Relaxed structures from a DFT study of B on O's site in YOF (R-3m)

They can include metastable forms and reference structures, such as a clean host or a free molecule. Learned potentials proposed many of the starting structures, and made any amorphous part.

A periodic cell (BF44O43Y44, charge +2, atomic moments summing to 0.7 μB), relaxed in r2SCAN:
132
Lattice="-1.8981 -1.0959 12.5995 -11.3886 2.1917 -6.2998 3.7962 -10.9587 -6.2998" pbc="T T T"
B -7.596 -7.872 -9.621
O -6.331 -7.692 -8.852
O -7.592 -4.376 -8.632
Y -5.745 -5.449 -8.067
Y -3.682 -8.845 -8.025
Y -7.585 -9.049 -7.578
F -4.047 -6.749 -7.193
F -1.904 -9.88 -7.014
F -9.464 -3.301 -7.005
F -7.576 -6.593 -6.855
F -0.043 -8.759 -5.675
F -2.001 -5.557 -5.707
F -3.733 -8.766 -5.593
F -9.512 -5.453 -5.628
F -5.642 -5.464 -5.62
F -7.589 -2.174 -5.615
F -9.601 1.173 -5.545
F -7.576 -8.827 -5.415
Y 1.857 -9.759 -4.77
Y -3.793 -6.58 -4.563
Y -0.015 -6.562 -4.588
Y -9.478 -3.293 -4.584
Y -5.681 -3.283 -4.57
Y -7.605 0.001 -4.557
Y -5.65 -9.889 -4.482
Y -1.889 -9.857 -4.543
Y -7.566 -6.538 -4.544
O -5.669 -7.674 -4.007
O -1.876 -7.676 -4
O 1.859 -7.657 -4.041
O -7.574 -4.37 -4.012
O -3.781 -4.384 -4.005
O -9.5 -1.084 -4.008
O -5.704 -1.088 -4.01
O 2.52 -9.888 -2.532
O -5.677 -9.874 -2.27
O -1.899 -9.881 -2.268
O -7.567 -6.557 -2.286
O -3.767 -6.575 -2.308
O 0.027 -6.576 -2.284
O -9.465 -3.274 -2.314
O -5.665 -3.278 -2.288
O -1.889 -3.29 -2.291
O -7.581 -0.026 -2.296
O -3.793 -0.003 -2.298
O -11.381 -0.031 -2.231
Y -5.66 -7.657 -1.754
Y -1.876 -7.665 -1.753
Y -9.476 -7.641 -1.801
Y 1.953 -7.634 -1.766
Y -7.567 -4.373 -1.731
Y -3.777 -4.384 -1.736
Y -0.002 -4.389 -1.744
Y -9.452 -1.156 -1.731
Y -5.665 -1.115 -1.734
Y -1.899 -1.115 -1.734
F 0.236 -8.916 -0.867
F -7.564 -8.774 -0.757
F -3.774 -8.76 -0.683
F -5.661 -5.468 -0.693
F -1.893 -5.485 -0.683
F -9.485 -5.408 -0.738
F -7.566 -2.183 -0.667
F 0.006 -2.199 -0.668
F -3.743 -2.163 -0.648
F -9.387 1.169 -0.65
F -9.479 -7.571 0.481
F -5.664 -7.651 0.636
F -1.794 -7.717 0.616
F -0.034 -10.96 0.702
F -7.572 -4.38 0.68
F -3.773 -4.353 0.699
F 0.014 -4.369 0.684
F -9.493 -1.058 0.665
F -5.638 -1.066 0.717
F -1.793 -1.025 0.748
Y -7.546 -8.662 1.527
Y -3.789 -8.767 1.716
Y 0.019 -8.765 1.713
Y -9.486 -5.475 1.691
Y -5.663 -5.45 1.72
Y -1.878 -5.486 1.709
Y -11.393 -2.205 1.725
Y -7.581 -2.193 1.743
Y -3.776 -2.178 1.749
Y 0.005 -2.224 1.763
O -1.908 -9.856 2.271
O 1.91 -9.855 2.252
O -5.751 -9.797 2.345
O -7.545 -6.554 2.262
O -3.77 -6.593 2.251
O 0.006 -6.563 2.284
O -9.481 -3.28 2.274
O -5.68 -3.274 2.298
O -1.878 -3.282 2.298
O -11.386 -0.028 2.317
O -7.567 -0.011 2.314
O -3.719 0.066 2.362
O -3.781 -8.776 4.006
O 0.009 -8.76 3.969
O -5.693 -5.496 4.011
O -1.914 -5.489 3.987
O -11.401 -2.213 3.996
O -7.601 -2.193 4.029
O -3.802 -2.214 4.016
Y -1.879 -9.854 4.521
Y -3.792 -6.587 4.532
Y 0.011 -6.575 4.549
Y -1.925 -3.355 4.568
Y -9.5 -3.273 4.557
Y -5.713 -3.317 4.569
Y -3.887 -0.074 4.585
Y -11.402 -0.025 4.56
Y -7.598 -0.007 4.591
F -0.016 -10.952 5.55
F -1.882 -7.658 5.593
F -7.617 -4.411 5.585
F -3.788 -4.403 5.617
F 0 -4.407 5.603
F -9.553 -1.077 5.646
F -5.696 -1.099 5.612
F -1.978 -1.042 5.651
F 0.007 -6.578 6.98
F -5.708 -3.29 6.967
F -1.89 -3.254 6.965
F -7.634 0.008 7
Y -3.812 -4.386 8.025
Y -5.705 -1.099 8.044
Y -1.934 -1.121 8.103
O -1.931 -5.488 8.553
O -3.814 -2.211 8.601
O -1.908 -1.097 10.317

A periodic cell (BF44O43Y44, charge +5), relaxed in r2SCAN:
132
Lattice="-1.8981 -1.0959 12.5995 -11.3886 2.1917 -6.2998 3.7962 -10.9587 -6.2998" pbc="T T T"
O -7.597 -8.7 -10.754
B -7.587 -8.011 -9.589
O -6.383 -7.792 -8.944
O -7.595 -4.405 -8.641
Y -5.714 -5.398 -8.059
Y -3.62 -8.833 -8.03
Y -7.59 -8.848 -7.339
F -4.134 -6.794 -7.201
F -1.886 -9.896 -7.038
F -9.48 -3.316 -7.006
F -7.576 -6.679 -6.843
F -0.09 -8.765 -5.704
F -2.034 -5.547 -5.738
F -9.417 1.109 -5.655
F -3.765 -8.799 -5.614
F -9.487 -5.462 -5.64
F -5.716 -5.449 -5.615
F -7.643 -2.164 -5.587
F -7.589 -8.811 -5.272
Y 1.717 -9.769 -4.857
Y -1.94 -9.862 -4.564
Y -3.825 -6.581 -4.579
Y -0.059 -6.551 -4.615
Y -9.51 -3.27 -4.561
Y -5.716 -3.283 -4.558
Y -7.571 0.01 -4.6
Y -7.591 -6.486 -4.472
Y -5.659 -9.887 -4.449
O 1.84 -7.647 -4.091
O -5.683 -7.669 -4.011
O -1.9 -7.672 -4.031
O -3.822 -4.394 -4.008
O -7.65 -4.328 -3.957
O -5.695 -1.097 -4.026
O -9.572 -1.009 -3.974
O 2.607 -9.934 -2.649
O -5.674 -9.856 -2.259
O -1.95 -9.88 -2.297
O -3.777 -6.572 -2.322
O 0.002 -6.581 -2.309
O -7.569 -6.53 -2.256
O -5.711 -3.289 -2.291
O -1.917 -3.306 -2.3
O -7.54 -0.01 -2.329
O -3.769 -0.02 -2.335
O -9.569 -3.199 -2.217
F -11.385 0.043 -2.093
Y -9.478 -7.654 -1.765
Y -1.917 -7.66 -1.769
Y -5.649 -7.637 -1.761
Y 1.906 -7.566 -1.78
Y -0.045 -4.411 -1.768
Y -9.306 -1.093 -1.753
Y -5.632 -1.126 -1.754
Y -1.92 -1.138 -1.771
Y -7.589 -4.359 -1.691
Y -3.806 -4.391 -1.731
F 0.313 -8.967 -0.931
F -7.569 -8.744 -0.763
F -3.772 -8.754 -0.685
F -9.516 -5.459 -0.721
F -5.657 -5.451 -0.663
F -1.907 -5.49 -0.674
F -3.816 -2.208 -0.703
F -0.01 -2.191 -0.701
F -9.439 1.199 -0.708
F -7.576 -2.134 -0.649
F -9.803 -1.142 0.463
F -1.77 -7.729 0.589
F -9.473 -7.589 0.631
F -5.607 -7.635 0.634
F 0.013 -4.368 0.648
F -1.978 -1.077 0.618
F -0.012 -10.977 0.677
F -7.596 -4.396 0.685
F -3.733 -4.335 0.735
F -5.638 -1.067 0.721
Y -7.398 -8.685 1.455
Y 0.006 -2.236 1.518
Y -3.731 -8.754 1.698
Y 0.036 -8.789 1.689
Y -9.475 -5.459 1.684
Y -5.638 -5.457 1.727
Y -1.849 -5.464 1.71
Y -3.806 -2.172 1.698
Y -11.402 -2.202 1.821
Y -7.571 -2.237 1.752
O -1.894 -9.872 2.247
O 1.911 -9.863 2.289
O -5.712 -9.784 2.339
O -7.528 -6.606 2.28
O -3.71 -6.564 2.275
O 0.011 -6.579 2.268
O -9.488 -3.281 2.297
O -5.691 -3.299 2.286
O -1.806 -3.198 2.321
O -7.629 -0.06 2.269
O -11.382 -0.026 2.354
O -3.746 0.085 2.361
O 0.007 -8.784 3.944
O -3.761 -8.75 4.005
O -5.673 -5.504 4.03
O -11.421 -2.223 4.034
O -7.593 -2.211 4.015
O -3.855 -2.206 3.98
O -1.824 -5.41 4.058
Y -1.879 -9.872 4.484
Y 0.008 -6.673 4.515
Y -3.747 -6.569 4.534
Y -2.074 -3.291 4.534
Y -9.499 -3.278 4.574
Y -5.75 -3.319 4.573
Y -3.973 -0.069 4.58
Y -11.383 -0.015 4.565
Y -7.623 -0.024 4.59
F -0.013 -10.924 5.532
F -1.867 -7.667 5.59
F -7.643 -4.414 5.582
F -3.774 -4.353 5.627
F -9.491 -1.122 5.592
F -5.718 -1.11 5.607
F -1.947 -0.984 5.572
F -1.55 -3.306 6.734
F 0.011 -6.339 6.831
F -5.733 -3.313 6.956
F -7.632 0.011 6.991
Y -3.869 -4.437 8.022
Y -5.699 -1.12 8.01
Y -1.933 -1.125 8.146
O -1.954 -5.482 8.543
O -3.773 -2.263 8.528
O -1.922 -1.107 10.334

A periodic cell (BF44O43Y44, charge +4, atomic moments summing to 0.5 μB), relaxed in r2SCAN:
132
Lattice="-1.8981 -1.0959 12.5995 -11.3886 2.1917 -6.2998 3.7962 -10.9587 -6.2998" pbc="T T T"
O -7.603 -8.641 -10.821
B -7.603 -8.066 -9.597
O -6.405 -7.817 -8.946
O -7.601 -4.384 -8.64
Y -5.731 -5.393 -8.054
Y -3.645 -8.863 -8.012
Y -7.593 -8.841 -7.325
F -4.147 -6.803 -7.233
F -1.903 -9.889 -6.997
F -9.475 -3.292 -7.012
F -7.604 -6.644 -6.856
F -0.084 -8.75 -5.691
F -2.037 -5.57 -5.724
F -3.779 -8.795 -5.602
F -5.688 -5.463 -5.625
F -9.502 -5.433 -5.62
F -7.664 -2.139 -5.569
F -9.428 1.088 -5.645
F -7.591 -8.795 -5.243
Y 1.71 -9.773 -4.837
Y -3.813 -6.574 -4.557
Y -0.044 -6.552 -4.599
Y -9.492 -3.265 -4.551
Y -5.7 -3.275 -4.554
Y -7.606 0.005 -4.557
Y -1.928 -9.86 -4.531
Y -7.581 -6.499 -4.469
Y -5.637 -9.898 -4.439
O -5.672 -7.665 -3.994
O -1.895 -7.677 -4.002
O 1.838 -7.694 -4.033
O -7.601 -4.35 -3.982
O -3.805 -4.384 -4.003
O -5.707 -1.086 -4.007
O -9.618 -1.009 -3.911
O 2.584 -10.014 -2.641
O -3.766 -6.571 -2.303
O 0.012 -6.568 -2.292
O -9.457 -3.261 -2.273
O -5.684 -3.288 -2.289
O -1.898 -3.288 -2.293
O -7.568 -0.032 -2.292
O -3.801 0.012 -2.294
O -5.683 -9.865 -2.249
O -1.914 -9.875 -2.25
O -7.563 -6.548 -2.249
Y -9.489 -7.629 -1.753
Y -5.646 -7.644 -1.753
Y 1.912 -7.558 -1.76
Y -0.026 -4.39 -1.772
Y -1.895 -7.66 -1.748
Y -7.56 -4.372 -1.699
Y -3.786 -4.381 -1.73
Y -9.367 -1.171 -1.683
Y -5.647 -1.123 -1.726
Y -1.937 -1.115 -1.745
F 0.324 -8.955 -0.909
F -7.577 -8.757 -0.757
F -3.768 -8.756 -0.674
F -5.635 -5.451 -0.652
F -1.897 -5.482 -0.674
F -9.501 -5.42 -0.719
F -3.809 -2.204 -0.683
F -0.009 -2.174 -0.701
F -9.476 1.168 -0.683
F -7.555 -2.185 -0.641
F -1.764 -7.713 0.614
F -5.626 -7.649 0.63
F -9.483 -7.544 0.61
F 0.013 -4.351 0.649
F -0.005 -10.97 0.688
F -7.589 -4.41 0.714
F -9.485 -1.05 0.677
F -5.639 -1.071 0.742
F -1.981 -1.095 0.654
F -3.715 -4.323 0.76
Y -7.415 -8.687 1.463
Y -0.002 -2.218 1.546
Y -3.747 -8.763 1.712
Y 0.032 -8.752 1.732
Y -9.491 -5.457 1.69
Y -5.654 -5.453 1.734
Y -1.867 -5.47 1.727
Y -11.406 -2.183 1.737
Y -7.577 -2.204 1.763
Y -3.79 -2.182 1.754
O -1.886 -9.854 2.265
O 1.895 -9.839 2.3
O -7.538 -6.617 2.293
O -3.757 -6.589 2.259
O 0.011 -6.537 2.303
O -9.499 -3.271 2.283
O -5.681 -3.291 2.304
O -11.395 -0.024 2.317
O -7.574 -0.022 2.34
O -5.731 -9.793 2.356
O -1.773 -3.211 2.394
O -3.751 0.076 2.375
O -3.778 -8.775 4.012
O 0.001 -8.733 3.982
O -5.709 -5.494 4.032
O -1.931 -5.476 4.009
O -11.424 -2.206 3.992
O -7.599 -2.204 4.026
O -3.833 -2.217 4.026
Y -1.881 -9.84 4.509
Y -3.795 -6.593 4.535
Y -11.395 -0.02 4.549
Y 0.004 -6.563 4.561
Y -2.028 -3.374 4.615
Y -9.515 -3.256 4.553
Y -5.743 -3.312 4.582
Y -3.941 -0.082 4.607
Y -7.61 -0.014 4.616
F -0.017 -10.923 5.548
F -0.008 -4.173 5.475
F -1.887 -7.647 5.604
F -7.662 -4.399 5.6
F -3.811 -4.406 5.624
F -9.501 -1.117 5.598
F -5.717 -1.1 5.629
F -1.905 -1.036 5.618
F 0.005 -6.508 6.951
F -5.726 -3.295 6.966
F -1.916 -3.243 6.972
F -7.648 0.013 7.017
Y -3.843 -4.387 8.031
Y -5.719 -1.098 8.042
Y -1.969 -1.122 8.157
O -1.947 -5.485 8.538
O -3.841 -2.211 8.602
O -1.924 -1.097 10.34

A periodic cell (BF44O43Y44, charge +3), relaxed in r2SCAN:
132
Lattice="-1.8981 -1.0959 12.5995 -11.3886 2.1917 -6.2998 3.7962 -10.9587 -6.2998" pbc="T T T"
B -7.615 -7.988 -9.701
O -6.417 -7.87 -8.991
O -7.602 -4.379 -8.638
Y -5.732 -5.405 -8.058
Y -3.652 -8.866 -8.025
Y -7.589 -9.012 -7.456
F -4.159 -6.813 -7.241
F -1.9 -9.893 -7.015
F -9.476 -3.307 -7.013
F -7.574 -6.676 -6.907
F -0.064 -8.742 -5.688
F -2.03 -5.579 -5.734
F -3.728 -8.768 -5.593
F -9.488 -5.47 -5.647
F -5.674 -5.47 -5.633
F -7.596 -2.184 -5.621
F -9.603 1.166 -5.539
F -7.587 -8.825 -5.338
Y 1.77 -9.781 -4.821
Y -3.802 -6.584 -4.565
Y -0.026 -6.568 -4.598
Y -9.478 -3.301 -4.583
Y -5.688 -3.287 -4.568
Y -7.603 -0.014 -4.563
Y -1.914 -9.858 -4.539
Y -7.575 -6.532 -4.526
O -5.671 -7.674 -4.011
O -1.88 -7.674 -4
O 1.855 -7.707 -4.026
O -7.583 -4.371 -4.005
O -3.792 -4.391 -4.014
O -9.514 -1.095 -4.017
O -5.713 -1.097 -4.008
O 2.58 -10.057 -2.657
O -5.689 -9.877 -2.264
O -1.921 -9.882 -2.26
O -7.574 -6.556 -2.288
O -3.774 -6.579 -2.314
O 0.02 -6.574 -2.29
O -9.473 -3.266 -2.313
O -5.673 -3.284 -2.29
O -1.902 -3.296 -2.301
O -7.594 -0.037 -2.3
O -3.803 -0.006 -2.298
O -11.387 0.084 -2.278
Y -5.664 -7.654 -1.767
Y -1.894 -7.667 -1.758
Y -9.483 -7.637 -1.788
Y 1.925 -7.589 -1.762
Y -0.023 -4.387 -1.761
Y -7.576 -4.369 -1.726
Y -3.788 -4.391 -1.74
Y -9.467 -1.141 -1.743
Y -5.674 -1.125 -1.731
Y -1.918 -1.127 -1.74
F 0.295 -8.955 -0.915
F -7.575 -8.773 -0.771
F -3.786 -8.758 -0.682
F -5.671 -5.471 -0.692
F -1.901 -5.491 -0.689
F -9.492 -5.416 -0.736
F -7.582 -2.192 -0.663
F -3.754 -2.171 -0.65
F -0.005 -2.205 -0.673
F -9.39 1.21 -0.643
F -9.477 -7.566 0.535
F -1.78 -7.734 0.598
F -5.658 -7.648 0.624
F -0.057 -10.961 0.702
F -7.585 -4.41 0.699
F -3.783 -4.361 0.699
F 0.01 -4.374 0.671
F -5.654 -1.075 0.718
F -9.504 -1.042 0.656
F -1.812 -1.03 0.751
Y -7.481 -8.682 1.476
Y -3.779 -8.769 1.708
Y 0.019 -8.77 1.718
Y -9.492 -5.465 1.683
Y -5.666 -5.46 1.719
Y -1.879 -5.496 1.698
Y 0 -2.272 1.708
Y -11.405 -2.2 1.715
Y -7.59 -2.197 1.741
Y -3.794 -2.193 1.74
Y -9.445 1.061 1.835
O -3.768 -6.596 2.244
O -1.914 -9.855 2.268
O 1.897 -9.855 2.268
O -5.734 -9.804 2.333
O -7.554 -6.607 2.29
O 0.01 -6.57 2.274
O -9.493 -3.278 2.268
O -5.69 -3.288 2.297
O -1.877 -3.292 2.284
O -11.399 -0.034 2.321
O -7.576 -0.018 2.32
O -3.75 0.066 2.354
O -3.778 -8.769 4.009
O 0.005 -8.756 3.969
O -5.692 -5.503 4.016
O -1.905 -5.48 3.976
O -11.419 -2.219 3.987
O -7.61 -2.199 4.029
O -3.805 -2.22 4.008
Y -1.881 -9.851 4.507
Y -3.769 -6.579 4.522
Y 0.011 -6.571 4.541
Y -1.921 -3.335 4.55
Y -9.511 -3.262 4.551
Y -5.718 -3.319 4.568
Y -3.932 -0.093 4.592
Y -11.415 -0.031 4.552
Y -7.615 -0.014 4.6
F -0.022 -10.944 5.539
F -1.876 -7.647 5.593
F -7.625 -4.418 5.574
F -3.78 -4.403 5.607
F -0.008 -4.365 5.576
F -9.569 -1.085 5.643
F -5.712 -1.115 5.613
F -1.986 -1.001 5.659
F 0.008 -6.583 6.983
F -5.718 -3.299 6.961
F -1.897 -3.238 6.954
F -7.639 0 6.997
Y -3.827 -4.388 8.011
Y -5.721 -1.104 8.046
Y -1.958 -1.127 8.123
O -1.946 -5.496 8.533
O -3.832 -2.217 8.601
O -1.926 -1.101 10.328

A periodic cell (BF22O21Y22, charge +2, atomic moments summing to 0.7 μB), relaxed in r2SCAN:
66
Lattice="7.5924 -6.5752 0 -7.5924 -2.1917 6.2998 -1.8981 -7.6711 -6.2998" pbc="T T T"
F -0.108 -8.716 -5.524
Y 3.497 -12.985 -4.88
Y -1.912 -9.946 -4.581
Y 1.822 -9.8 -4.556
O 1.853 -14.149 -3.972
O -0.047 -10.982 -4.01
O 3.689 -10.958 -3.993
O 1.879 -7.627 -4.004
B -2.293 -7.481 -3.68
O -3.202 -6.954 -2.851
O -0.054 -13.169 -2.255
O -5.722 -9.858 -2.298
O 5.678 -9.859 -2.297
O 1.853 -9.819 -2.283
O -0.028 -6.611 -2.25
O -1.877 -9.863 -2.246
Y 0 -10.998 -1.741
Y -3.823 -10.937 -1.717
Y 3.789 -10.814 -1.73
Y -5.817 -7.75 -1.72
Y 5.693 -7.673 -1.749
Y 1.913 -7.638 -1.718
Y -0.041 -4.397 -1.736
Y -1.696 -7.805 -1.37
F 2.2 -12.229 -0.984
F -5.762 -11.98 -0.669
F -1.947 -12.042 -0.67
F -7.601 -8.772 -0.666
F 3.776 -8.759 -0.717
F -3.81 -8.614 -0.689
F -2.087 -5.57 -0.702
F 1.845 -5.488 -0.699
F -0.027 -2.212 -0.653
F 0.08 -8.834 -0.544
F 0.1 -11.1 0.6
F 3.625 -4.284 0.574
F -1.975 -14.247 0.675
F -3.834 -10.918 0.685
F -5.757 -7.634 0.677
F 1.918 -7.647 0.725
F 5.612 -7.622 0.651
F -0.091 -4.419 0.665
F -3.862 -4.321 0.687
F -1.879 -7.684 0.843
Y -1.922 -12.075 1.718
Y -7.548 -8.73 1.734
Y 3.776 -8.741 1.749
Y 1.811 -5.49 1.741
Y -3.804 -8.772 1.753
Y 0.026 -8.772 1.825
Y -5.718 -5.471 1.751
Y -1.957 -5.447 1.763
O -1.872 -9.9 2.269
O 1.884 -9.861 2.332
O -7.632 -6.596 2.308
O -3.838 -6.564 2.267
O -0.046 -6.563 2.32
O -1.913 -3.254 2.299
O -3.802 -8.761 3.992
O -5.758 -5.479 3.994
O -1.961 -5.432 4.013
O -0.02 -8.755 4.061
Y -3.87 -6.543 4.503
Y -0.056 -6.544 4.574
Y -5.729 -3.301 4.591
F -1.985 -7.621 5.511

A periodic cell (BF44O43Y44, charge +2, atomic moments summing to 0.7 μB), relaxed in r2SCAN:
132
Lattice="-1.8981 -1.0959 12.5995 -11.3886 2.1917 -6.2998 3.7962 -10.9587 -6.2998" pbc="T T T"
B -7.952 -8.567 -9.982
O -5.675 -7.716 -8.563
O -7.57 -4.394 -8.602
Y -3.733 -8.775 -8.037
Y -5.674 -5.493 -8.042
Y -7.347 -8.913 -7.672
F -1.917 -9.876 -7.007
F -7.736 -6.683 -7.014
F -3.781 -6.58 -6.995
F -9.473 -3.293 -7.005
F -0.148 -8.671 -5.727
F -5.743 -5.53 -5.656
F -3.784 -8.756 -5.587
F -9.517 -5.459 -5.625
F -1.903 -5.47 -5.626
F -7.592 -2.208 -5.619
F -7.543 -8.802 -5.464
F -9.57 1.132 -5.532
Y 1.625 -9.702 -4.9
Y -3.803 -6.572 -4.57
Y -0.044 -6.508 -4.568
Y -9.476 -3.313 -4.555
Y -5.701 -3.293 -4.572
Y -7.586 -0.016 -4.559
Y -5.673 -9.889 -4.468
Y -1.966 -9.852 -4.55
Y -7.585 -6.566 -4.533
O -5.682 -7.672 -3.984
O -1.897 -7.661 -3.997
O 1.818 -7.695 -3.982
O -7.589 -4.397 -4.004
O -3.811 -4.387 -4.029
O -9.487 -1.128 -4.004
O -5.703 -1.106 -4.017
O 2.529 -10.233 -2.858
O -1.928 -9.868 -2.253
O -7.587 -6.577 -2.28
O -3.785 -6.568 -2.29
O -0.005 -6.531 -2.275
O -9.475 -3.308 -2.286
O -5.696 -3.291 -2.295
O -1.913 -3.281 -2.306
O -11.34 -0.006 -2.251
O -7.596 -0.008 -2.303
O -3.813 0.003 -2.312
O -5.7 -9.867 -2.239
Y -1.908 -7.652 -1.754
Y -1.92 -1.108 -1.758
Y -9.479 -7.659 -1.748
Y -5.682 -7.659 -1.726
Y 1.923 -7.528 -1.732
Y -7.578 -4.389 -1.722
Y -3.803 -4.379 -1.742
Y -0.02 -4.351 -1.742
Y -9.449 -1.154 -1.717
Y -5.694 -1.104 -1.738
F 0.338 -8.953 -0.976
F -7.596 -8.761 -0.659
F -3.797 -8.744 -0.675
F -9.496 -5.486 -0.679
F -5.684 -5.478 -0.68
F -1.909 -5.468 -0.678
F -7.577 -2.2 -0.666
F -3.805 -2.183 -0.69
F -0.019 -2.194 -0.659
F -9.365 1.02 -0.574
F -1.752 -7.74 0.583
F -0.031 -10.939 0.67
F -9.548 -7.675 0.676
F -5.691 -7.665 0.691
F -7.595 -4.402 0.701
F -3.792 -4.353 0.695
F 0.024 -4.393 0.675
F -9.492 -1.124 0.719
F -5.683 -1.076 0.712
F -1.942 -1.036 0.664
Y -3.772 -8.763 1.694
Y 0.025 -8.768 1.745
Y -7.49 -8.746 1.714
Y -9.487 -5.486 1.723
Y -5.676 -5.469 1.72
Y -1.883 -5.474 1.716
Y 0.039 -2.292 1.723
Y -11.381 -2.189 1.743
Y -7.593 -2.205 1.748
Y -3.793 -2.184 1.719
O -3.756 -6.584 2.245
O -5.663 -9.858 2.275
O -1.897 -9.856 2.256
O 1.906 -9.865 2.285
O -7.587 -6.603 2.287
O 0.001 -6.569 2.294
O -9.49 -3.307 2.303
O -5.688 -3.285 2.294
O -1.869 -3.268 2.277
O -11.395 -0.013 2.327
O -7.596 -0.016 2.33
O -3.813 0.088 2.322
O 0.003 -8.756 3.981
O -3.794 -8.749 3.975
O -5.687 -5.5 3.986
O -1.895 -5.451 3.99
O -11.393 -2.195 4.022
O -7.595 -2.198 4.029
O -3.786 -2.205 3.99
Y -1.926 -9.838 4.48
Y -3.778 -6.567 4.545
Y -0.004 -6.571 4.564
Y -9.48 -3.276 4.57
Y -5.702 -3.32 4.56
Y -1.885 -3.295 4.562
Y -3.904 -0.088 4.576
Y -11.409 -0.005 4.586
Y -7.611 -0.01 4.604
F -0.057 -10.92 5.499
F -1.891 -7.63 5.58
F -7.581 -4.413 5.604
F -3.794 -4.379 5.601
F 0.005 -4.4 5.622
F -9.531 -1.092 5.649
F -5.678 -1.12 5.593
F -1.88 -0.927 5.586
F -1.893 -3.222 6.944
F -0.004 -6.596 7.009
F -5.702 -3.286 6.972
F -7.582 -0.016 6.974
Y -3.817 -4.373 8.013
Y -5.707 -1.106 8.03
Y -1.914 -1.105 8.069
O -1.913 -5.44 8.577
O -3.806 -2.187 8.578
O -1.912 -1.096 10.324

A periodic cell (BF22O21Y22, charge +5), relaxed in r2SCAN:
66
Lattice="7.5924 -6.5752 0 -7.5924 -2.1917 6.2998 -1.8981 -7.6711 -6.2998" pbc="T T T"
F 0.074 -8.8 -5.594
Y 3.666 -12.969 -4.818
Y 1.898 -9.786 -4.503
O -1.92 -7.559 -4.398
O 3.772 -10.982 -3.956
O 2.017 -14.138 -3.907
O 1.811 -7.594 -3.864
O -0.02 -10.906 -3.794
B -2.472 -7.885 -3.211
O -2.093 -9.063 -2.587
O -3.251 -6.948 -2.523
O -5.579 -9.817 -2.259
O 5.729 -9.796 -2.294
O 2.019 -9.843 -2.226
O 0.122 -13.157 -2.118
O 3.742 -6.487 -2.115
F 0.073 -6.537 -1.958
Y -3.762 -10.877 -1.652
Y 3.918 -10.855 -1.694
Y -5.588 -7.714 -1.677
Y 5.739 -7.594 -1.678
Y -0.013 -4.201 -1.746
Y 0.272 -11.039 -1.578
Y 2.039 -7.771 -1.629
Y -1.716 -7.588 -0.939
F 2.234 -12.138 -0.8
F -1.786 -11.5 -0.764
F -7.471 -8.772 -0.652
F 3.853 -8.783 -0.652
F 0.011 -2.161 -0.7
F -5.59 -11.984 -0.644
F 0.042 -8.833 -0.568
F -1.851 -5.424 -0.582
F -3.636 -8.668 -0.452
F 0.334 -4.465 0.547
F -1.845 -13.996 0.595
F 1.966 -7.413 0.632
F 3.59 -4.401 0.599
F -5.623 -7.618 0.737
F 5.685 -7.632 0.678
F 0.182 -11.033 0.774
F -3.807 -10.911 0.825
F -3.694 -4.33 0.768
F -1.803 -7.618 1.14
Y 0.129 -2.305 1.545
Y -7.49 -8.662 1.575
Y -1.865 -11.972 1.747
Y 3.922 -8.724 1.771
Y -5.585 -5.451 1.819
Y 0.121 -8.768 1.922
Y -3.808 -8.739 1.923
Y 1.965 -5.455 1.949
Y -1.815 -5.389 1.901
O -1.706 -3.23 2.345
O -1.852 -9.819 2.374
O 2.022 -9.813 2.36
O -7.552 -6.633 2.381
O -3.712 -6.507 2.378
O 0.102 -6.521 2.394
O 0.087 -8.74 4.109
O -5.648 -5.501 4.111
O -1.78 -5.359 4.114
Y 0.085 -6.554 4.612
Y -3.67 -6.436 4.58
Y -5.589 -3.26 4.615
F -1.853 -7.58 5.569
